Relaxed structures: SnO

One point defect at a time was put into strained SnO: O vacancy; Sn vacancy. The perfect cell has 32 atoms. Its lattice was held, and the atoms relaxed.

A neutral O vacancy in SnO (P4/nmm), under +0.5% of biaxial strain in the (001) plane, 32-atom cell, relaxed in PBE+D3(BJ):
{"group": "I-42m", "cell": {"a": 10.907, "c": 9.484}, "sites": [["O", "2a", 0, 0, 0], ["O", "4c", 0, 0.5, 0], ["O", "8f", 0, 0.2499, 0], ["O", "8g", 0, 0.2511, 0.5], ["O", "8i", 0.2493, 0.2493, 0.5017], ["Sn", "8i", 0.1224, 0.1224, 0.6201], ["Sn", "8i", 0.1256, 0.1256, 0.1217], ["Sn", "16j", 0.1247, 0.3737, 0.878]]}

A neutral Sn vacancy in SnO (P4/nmm), under +0.5% of biaxial strain in the (001) plane, 32-atom cell, relaxed in PBE+D3(BJ):
{"group": "I4mm", "cell": {"a": 10.907, "c": 9.484}, "sites": [["O", "8c", 0.1255, 0.1255, 0.1303], ["O", "8c", 0.1362, 0.1362, 0.6341], ["O", "16e", 0.1218, 0.3772, 0.12], ["Sn", "2a", 0, 0, 0.0107], ["Sn", "4b", 0, 0.5, 0.0005], ["Sn", "8c", 0.2485, 0.2485, 0.5064], ["Sn", "8d", 0, 0.2425, 0.7396], ["Sn", "8d", 0, 0.2567, 0.2456]]}
